Orthorhombic K2NaLiZn2Se4 from first principles

K2NaLiZn2Se4 was built from KLiZnTe2 (I-4m2) by replacing 50% of the Li by Na in an ordered pattern, then replacing Te by Se.

The geometry is from r2SCAN (our DFT code, 500 eV cutoff) under symmetry constraints. Single-point runs followed with the hybrid HSE06 (our DFT code). Values from PBEsol (our DFT code) and the machine-learned potential PET-OMAD-S follow a separate relaxation.

Computing times, on virtual CPUs of a shared AMD EPYC server
Method | k-points | One run
r2SCAN (our DFT code) | 4×5×5 | 84 s on 1 CPU
PBEsol (our DFT code) | 4×5×5 | 57 s on 1 CPU
SCAN (GPAW) | 4×5×5 | not given
TASK (GPAW) | 4×5×5 | not given
HSE06 (our DFT code) | 3×3×3 | 66 s on 1 CPU
HISS (our DFT code) | 3×3×3 | 72 s on 1 CPU
PET-OMAD-S | n/a | under 1 s on 1 CPU
One run is the wall time to compute the 10-atom cell from scratch, at fixed geometry with those k-points, plus any analysis of its bands, orbitals and charges, which differs between methods.

The crystal is orthorhombic (C222). Its primitive cell in extended XYZ format, in Å:
10
Lattice="-4.2055 4.2055 0 -4.2056 -4.2056 0 2.1028 2.1028 6.9355" pbc="T T T"
Na -2.103 4.206 3.468
Li -2.103 0 3.468
K -0.004 0.004 0
K -4.202 -0.004 0
Zn -4.206 2.103 3.468
Zn 0 2.103 3.468
Se -0.105 -0.001 4.945
Se -4.1 0.001 4.945
Se -2.104 1.998 1.99
Se -2.102 -1.998 1.99

At 0 K, r2SCAN finds no imaginary vibration at the zone centre.

Band gap (eV): r2SCAN gives 2.07, HSE06 gives 2.51, PBEsol gives 1.49
Formation energy (eV/atom): r2SCAN gives −1.153, PBEsol gives −0.959, PET-OMAD-S gives −0.961
Volume per atom (Å³): r2SCAN gives 24.53, PBEsol gives 23.86, PET-OMAD-S gives 23.84
Mean static permittivity: r2SCAN gives 12.5, PBEsol gives 13.7
Bulk modulus (GPa): PBEsol gives 26, PET-OMAD-S gives 25
Harmonic-mean electron mass (m_e): r2SCAN gives 0.219, PBEsol gives 0.182

In r2SCAN the valence edge is mainly Se p; the conduction edge is mainly K s, Zn s and Se s. TASK in the program GPAW disagrees on the band gap, giving 3.14 eV.